Orthorhombic PbZnSeTe from first principles

This crystal was built from CdZnSeTe (Pmm2; itself made from ZnSe by substitution) by replacing Cd by Pb.

How was it computed?
The geometry is from PBE+D3(BJ) (our DFT code, 420 eV cutoff) under symmetry constraints. Values from the machine-learned potential PET-OMat-S+D3(BJ) and LDA (VASP) follow a separate relaxation.

Computing times, on virtual CPUs of a shared Intel Xeon (Granite Rapids) server
Method | k-points | One run
PBE+D3(BJ) (our DFT code) | 8×8×7 | 96 s on 1 CPU
LDA (VASP) | 8×8×7 | not given
r2SCAN+D3(BJ) (VASP) | 8×8×7 | not given
HSE06 (VASP) | 5×5×4 | not given
PET-OMat-S+D3(BJ) | n/a | under 1 s on 1 CPU
One run is the wall time to compute the 4-atom cell from scratch, at fixed geometry with those k-points, plus any analysis of its bands, orbitals and charges, which differs between methods.

An atom moved by 1.1 Å as the cell relaxed, so its bonds may not be those that it was built with. The cell's proportions changed by 44% as it relaxed. A machine-learned potential finds that this structure, once disturbed, distorts and gains at least 75 meV per atom.

What does the calculation predict?
Formation energy (eV/atom): PBE+D3(BJ) gives −0.287, PET-OMat-S+D3(BJ) gives −0.305, LDA gives −0.264
Volume per atom (Å³): PBE+D3(BJ) gives 29.15, PET-OMat-S+D3(BJ) gives 29.33, LDA gives 28.04
Highest TO phonon at Γ (cm⁻¹): PBE+D3(BJ) gives 205, PET-OMat-S+D3(BJ) gives 206, LDA gives 217

It has no band gap in PBE+D3(BJ). Local-orbital BLYP+D3 in the program SIESTA disagrees on the formation energy, giving −0.464 eV/atom.

What is known of its stability?
At 0 K, PBE+D3(BJ) finds it unstable, with imaginary vibration at the zone centre (down to 75i cm⁻¹).

Where are the atoms?
The crystal is orthorhombic (Pmm2). Its primitive cell in extended XYZ format, in Å:
4
Lattice="4.2788 0 0 0 5.7892 0 0 0 4.7074" pbc="T T T"
Zn 2.139 2.895 4.192
Se 0 2.895 0.7
Pb 0 0 1.148
Te 2.139 0 3.375

Zn has 2 Se at 2.46 and 2 Te at 3.01 Å.